Relaxed structures: Hf2TiSnO8

One point defect at a time was put into Hf2TiSnO8: O vacancy (next to 2 Hf and 1 Sn); O vacancy (next to 1 Hf, 1 Sn and 1 Ti); Ti-on-Hf antisite. The perfect cell has 24 atoms. Its lattice was held, and the atoms relaxed.

A neutral O vacancy (next to 2 Hf and 1 Sn) in Hf2TiSnO8 (Immm), 24-atom cell, relaxed in PBEsol (VASP):
23
Lattice="0 0 6.2995 0 6.6865 0 -6.7415 0 0" pbc="T T T"
Sn 0 0.111 0
O -3.371 1.27 0
O 0 2.11 0
Ti -3.371 3.198 0
O 0 4.774 0
O -3.371 5.305 0
O -4.671 3.339 1.465
O -2.071 3.339 1.465
Hf -3.371 6.524 1.537
Hf 0 3.435 1.584
O -5.428 0.09 1.667
O -1.313 0.09 1.667
Ti 0 0.082 3.15
O 0 2.08 3.15
Sn -3.371 2.812 3.15
O 0 4.786 3.15
O -3.371 5.391 3.15
O -5.428 0.09 4.633
O -1.313 0.09 4.633
Hf 0 3.435 4.715
O -4.671 3.339 4.834
O -2.071 3.339 4.834
Hf -3.371 6.524 4.763

A neutral O vacancy (next to 1 Hf, 1 Sn and 1 Ti) in Hf2TiSnO8 (Immm), 24-atom cell, relaxed in PBEsol (VASP):
23
Lattice="0 0 6.2995 0 6.6865 0 -6.7415 0 0" pbc="T T T"
O -0.027 2.014 0.003
O -0.027 4.672 0.003
Sn -6.095 0 0.442
O -4.697 3.343 1.433
Hf -3.068 0 1.473
O -2.125 3.343 1.47
Hf -0.055 3.343 1.571
O -1.147 0 1.704
O -3.464 1.293 3.031
O -3.464 5.393 3.031
O -6.737 1.976 3.148
Sn -3.433 3.343 3.093
O -6.737 4.71 3.148
Ti -0.196 0 3.449
Hf -3.471 0 4.646
O -5.495 0 4.663
O -1.426 0 4.658
O -2.128 3.343 4.723
O -4.686 3.343 4.762
Hf -0.049 3.343 4.751
O -3.38 1.339 6.244
O -3.38 5.347 6.244
Ti -3.418 3.343 6.251

A neutral Ti-on-Hf antisite in Hf2TiSnO8 (Immm), 24-atom cell, relaxed in PBEsol (VASP):
24
Lattice="0 0 6.2995 0 6.6865 0 -6.7415 0 0" pbc="T T T"
O -4.663 3.343 1.499
O -2.078 3.343 1.499
Hf -3.371 0 1.564
Hf 0 3.343 1.578
O -5.464 0 1.651
O -1.277 0 1.651
O -3.371 1.314 3.148
O -3.371 5.373 3.148
Ti 0 0 3.178
O 0 2.045 3.236
Sn -3.371 3.343 3.155
O 0 4.641 3.236
O -5.448 0 4.637
O -1.294 0 4.637
Hf -3.371 0 4.733
Ti 0 3.343 4.703
O -4.702 3.343 4.806
O -2.04 3.343 4.806
O 0 2.062 6.236
O 0 4.624 6.236
Sn 0 0 6.286
O -3.371 1.341 6.298
Ti -3.371 3.343 6.273
O -3.371 5.345 6.298
